Re3MoO12 (Im-3m)

This crystal was built from W3MoO12 (R-3; itself made from WO3 by substitution) by replacing W by Re.

Method
The geometry is from PBE (VASP, 520 eV cutoff) under symmetry constraints. Values from the machine-learned potential PET-OMAD-S follow a separate relaxation.

Computing times, on virtual CPUs of a shared server
Method | k-points | One run
PBE (VASP) | 6×6×6 | 3.2 min on 4 CPUs
r2SCAN (VASP) | 6×6×6 | 4.6 min on 8 CPUs
PET-OMAD-S | n/a | under 1 s on 1 CPU
One run is the wall time to compute the 16-atom cell from scratch, at fixed geometry with those k-points, plus any analysis of its bands, orbitals and charges, which differs between methods.

The density of states is a broadened average over interpolated bands, and can be 20% or more from the value at the Fermi level itself. The orbitals' densities at the program's own Fermi level add up to more than the PBE density of states. Two such values in three are over 10% too low, and some by half.

Properties
Formation energy (eV/atom): PBE gives −1.682
Volume per atom (Å³): PBE gives 13.71, PET-OMAD-S gives 13.27
Bulk modulus (GPa): PET-OMAD-S gives 240
Density of states within 0.4 eV of E_F (states/eV per atom): PBE gives 0.20
Shear modulus (GPa): PET-OMAD-S gives 129
Debye temperature from elasticity (K): PET-OMAD-S gives 618
Highest phonon at Γ (cm⁻¹): PET-OMAD-S gives 953

It has no band gap in PBE, and the states at the Fermi level are mainly Re d and O p.

Stability
At 0 K, local-orbital PBEsol in the program SIESTA finds no imaginary vibration at the zone centre.

Structure
The crystal is cubic (Im-3m). Its primitive cell in extended XYZ format, in Å:
16
Lattice="2.1935 3.102 5.3729 2.1935 -6.2041 0 2.1935 3.102 -5.3729" pbc="T T T"
O 4.395 1.562 0
O 4.395 -0.781 1.353
O 2.194 3.102 -2.686
O 2.194 -3.878 -1.343
O 2.194 0.776 4.03
O 2.186 0.781 1.353
O 4.395 -0.781 -1.353
O 4.387 -0.776 -4.03
O 4.387 3.878 1.343
O 4.387 -3.102 2.686
O 2.186 0.781 -1.353
O 2.186 -1.562 0
Mo 3.29 0 0
Re 1.097 1.551 -2.686
Re 1.097 1.551 2.686
Re 1.097 -3.102 0